Relaxed structures: NbN

Films of NbN with (11-20) faces were cut to different thicknesses. Each has the bulk's composition, and bare surfaces. The in-plane lattice was held at the bulk's, and all atoms relaxed.

The (11-20) surface of NbN (P-6m2), 4.4 Å film, relaxed in PBE (Quantum ESPRESSO):
6
Lattice="5.1272 0 0 0 2.8815 0 0 0 15.9602" pbc="T T F"
N 0.753 0 6.637
Nb 4.392 1.441 6.591
N 3.399 0 7.98
Nb 1.692 1.441 7.98
N 0.753 0 9.323
Nb 4.392 1.441 9.369

The (11-20) surface of NbN (P-6m2), 4.4 Å film, relaxed in PBEsol (CP2K):
6
Lattice="5.1095 0 0 0 2.8723 0 0 0 15.9602" pbc="T T F"
N 0.753 0 6.643
Nb 4.371 1.436 6.595
N 3.392 0 7.98
Nb 1.689 1.436 7.98
N 0.753 0 9.317
Nb 4.371 1.436 9.365

The (11-20) surface of NbN (P-6m2), 5.9 Å film, relaxed in PBE (Quantum ESPRESSO):
8
Lattice="5.1272 0 0 0 2.8815 0 0 0 17.4403" pbc="T T F"
Nb 4.395 1.441 6.605
N 0.735 0 6.664
N 3.415 0 7.943
Nb 1.709 1.441 7.954
N 0.851 0 9.497
Nb 4.273 1.441 9.486
N 3.299 0 10.776
Nb 1.832 1.441 10.835

The (11-20) surface of NbN (P-6m2), 5.9 Å film, relaxed in PBEsol (CP2K):
8
Lattice="5.1095 0 0 0 2.8723 0 0 0 17.4403" pbc="T T F"
Nb 4.374 1.436 6.61
N 0.734 0 6.671
N 3.407 0 7.955
Nb 1.704 1.436 7.959
N 0.853 0 9.485
Nb 4.259 1.436 9.481
N 3.289 0 10.769
Nb 1.819 1.436 10.831

The (11-20) surface of NbN (P-6m2), 7.4 Å film, relaxed in PBE (Quantum ESPRESSO):
10
Lattice="5.1272 0 0 0 2.8815 0 0 0 18.9204" pbc="T T F"
Nb 4.387 1.441 6.595
N 0.725 0 6.669
N 3.409 0 7.958
Nb 1.712 1.441 7.962
N 0.886 0 9.46
Nb 4.282 1.441 9.46
N 3.409 0 10.962
Nb 1.712 1.441 10.959
N 0.725 0 12.252
Nb 4.387 1.441 12.325

The (11-20) surface of NbN (P-6m2), 7.4 Å film, relaxed in PBEsol (CP2K):
10
Lattice="5.1095 0 0 0 2.8723 0 0 0 18.9204" pbc="T T F"
Nb 4.365 1.436 6.603
N 0.723 0 6.68
N 3.401 0 7.972
Nb 1.707 1.436 7.969
N 0.886 0 9.46
Nb 4.27 1.436 9.46
N 3.401 0 10.949
Nb 1.707 1.436 10.952
N 0.723 0 12.24
Nb 4.365 1.436 12.317

The (11-20) surface of NbN (P-6m2), 8.9 Å film, relaxed in PBE (Quantum ESPRESSO):
12
Lattice="5.1272 0 0 0 2.8815 0 0 0 20.4005" pbc="T T F"
Nb 4.382 1.441 6.594
N 0.722 0 6.659
N 3.407 0 7.969
Nb 1.708 1.441 7.954
N 0.876 0 9.466
Nb 4.286 1.441 9.465
N 3.44 0 10.934
Nb 1.722 1.441 10.936
N 0.844 0 12.432
Nb 4.272 1.441 12.447
N 3.285 0 13.741
Nb 1.819 1.441 13.807

The (11-20) surface of NbN (P-6m2), 8.9 Å film, relaxed in PBEsol (CP2K):
12
Lattice="5.1095 0 0 0 2.8723 0 0 0 20.4005" pbc="T T F"
Nb 4.361 1.436 6.607
N 0.721 0 6.676
N 3.398 0 7.983
Nb 1.702 1.436 7.966
N 0.874 0 9.468
Nb 4.272 1.436 9.468
N 3.429 0 10.933
Nb 1.718 1.436 10.933
N 0.843 0 12.417
Nb 4.257 1.436 12.435
N 3.275 0 13.725
Nb 1.806 1.436 13.794
